SmCr6Pb4 (Amm2)

The starting structure is that of SmRh6Ge4 (P-6m2), with Rh replaced by Cr, and Ge replaced by Pb.

Method
VASP relaxed the atoms and the lattice in PBE, with PBE PAW potentials (Cr_pv, Sm_3, Pb_d), a 520 eV cutoff, Gaussian smearing of 0.1 eV and 6×3×2 k-points along the computed cell's own vectors. The spins are collinear and spin–orbit coupling is left out, so no moment has an orbital part. An atom's moment is the part within a sphere round it, so the atoms' moments needn't add up to the cell's. In a test, such moments on V to Ni lay typically 0.2 to 0.4 μB from measured ordered moments. In a test, a search of spin orders like the one below ended with antiparallel spins for three in four known antiferromagnets, and with parallel ones for seven in eight ferromagnets.

Computing times, on virtual CPUs of a shared Intel Xeon server
Method | k-points | Work | Runs | Total CPU time
PBE (VASP) | 6×3×2 | 1 cell of 22 atoms, relaxed | 17 | 30 h
A total includes any relaxation, mostly from another method's geometry, and further runs for band edges, spin states, other properties or references, whose cells and meshes can differ.

The 4f electrons of Sm are frozen in the core, as in Sm³⁺, so no computed moment includes theirs. By Hund's rules the free ion has 0.71 μB, from spin and orbit together, and a crystal's field can lower that. The PBE formation energy is against the pure elements, each relaxed by the same method, and has no fitted corrections. In a test on known compounds, such values lay typically 0.05 eV per atom from measured enthalpies, and over 0.18 in one case of ten.

Structure
The crystal is orthorhombic (Amm2). Its 22-atom cell in JSON:
{"lattice_angstrom": [[0.0, 0.0, 4.3799], [7.4721, 0.0, 0.0], [0.0, 14.5454, 0.0]], "species": ["Cr", "Cr", "Cr", "Cr", "Cr", "Cr", "Cr", "Cr", "Cr", "Cr", "Cr", "Cr", "Sm", "Sm", "Pb", "Pb", "Pb", "Pb", "Pb", "Pb", "Pb", "Pb"], "fractional": [[0.0, 0.5, 0.051], [0.0, 0.7047, 0.2186], [0.0, 0.2953, 0.2186], [0.5, 0.0, 0.2324], [0.5, 0.1905, 0.4078], [0.5, 0.8095, 0.4078], [0.0, 0.0, 0.551], [0.0, 0.2047, 0.7186], [0.0, 0.7953, 0.7186], [0.5, 0.5, 0.7324], [0.5, 0.6905, 0.9078], [0.5, 0.3095, 0.9078], [0.0, 0.0, 0.9701], [0.0, 0.5, 0.4701], [0.0, 0.0, 0.3488], [0.5, 0.5, 0.2972], [0.5, 0.2432, 0.0906], [0.5, 0.7568, 0.0906], [0.0, 0.5, 0.8488], [0.5, 0.0, 0.7972], [0.5, 0.7432, 0.5906], [0.5, 0.2568, 0.5906]]}

Spin moments in μB, without the 4f electrons of Sm, in the same order of atoms:
PBE: 3.51 −3.41 −3.41 3.24 3.34 3.34 −3.52 3.41 3.41 −3.24 −3.35 −3.35 −0.07 0.07 −0.07 0.08 0.02 0.02 0.07 −0.08 −0.02 −0.02

Results
Net spin moment of the 22-atom cell, without the 4f electrons of Sm: PBE gives 0.00 μB
Formation energy: PBE gives 0.498 eV/atom
Volume: PBE gives 21.64 Å³ per atom

In PBE the state given has antiparallel spins that cancel, and no gap or one of under 0.1 eV. Its spins started with sizes of 3 μB on Cr. The cell was doubled to hold this order. The crystal was first relaxed from a start with parallel spins, and two other patterns of signs were then tried at that geometry. The lower lay 130 meV per atom of Cr below the first state, so it was relaxed in its turn and is the one given. The first had parallel spins, with a net moment of 45.46 μB for this cell. An order that wasn't tried may lie lower. The relaxation kept the symmetry of the atoms and their starting spins. Any distortions of under 0.02 Å were then averaged out. The crystal started in the space group P-6m2 and ended in Amm2. That change may belong to this one state at 0 K, and need not be seen in a sample.

As the formation energy is positive, the crystal is unstable against its elements in this method.